Crystal record: Zr2PdAg3Al2 (P3m1)

Zr2PdAg3Al2 was built from Zr2PdCu3Al2 (P3m1) by replacing Cu by Ag.

Method
Structure relaxed by r2SCAN in a DFT program. Relaxed separately: the hybrid HSE06, PBEsol and the machine-learned potential MACE-MPA-0.

Computing times, on virtual CPUs of a shared AMD EPYC server
Method | k-points | One run
r2SCAN | 10×10×5 | 95 s on 1 CPU
PBEsol | 10×10×5 | 71 s on 1 CPU
r2SCAN+rVV10 | 10×10×5 | 60 s on 1 CPU
HSEsol | 8×8×4 | 2.3 min on 6 CPUs
HSE06 | 8×8×4 | 1.9 min on 6 CPUs
MACE-MPA-0 | n/a | under 1 s on 1 CPU
One run is the wall time to compute the 8-atom cell from scratch, at fixed geometry with those k-points, plus any analysis of its bands, orbitals and charges, which differs between methods.

HSE06 tends to make a metal's bands too wide and its moments too large, so a GGA is often nearer to measurement. The density of states is a broadened average over interpolated bands, and can be 20% or more from the value at the Fermi level itself.

Structure
The crystal is trigonal, P3m1 (No. 156), with a = 4.434 Å, c = 8.534 Å. Its sites are Al 1c (2/3, 1/3, 0.246), 1c (2/3, 1/3, 0.717); Ag 1a (0, 0, 0.339), 1b (1/3, 2/3, 0.158), 1b (1/3, 2/3, 0.833); Zr 1a (0, 0, 0.996), 1b (1/3, 2/3, 0.502); Pd 1a (0, 0, 0.671).

Stability
At 0 K, MACE-MPA-0 finds no imaginary vibration in a supercell of 32 atoms.

Properties
Method | Formation energy (eV/atom) | Volume per atom (Å³) | Bulk modulus (GPa) | Density of states at E_F (states/eV per atom)
r2SCAN | −0.320 | 18.17 | n/a | 0.47
HSE06 | −0.345 | 18.18 | n/a | 0.35
PBEsol | −0.353 | 17.78 | n/a | 0.50
MACE-MPA-0 | −0.307 | 18.62 | 113 | n/a

It has no band gap in r2SCAN, and the states at the Fermi level are mainly Zr d and Al p. It has none in HSEsol or HSE06 either.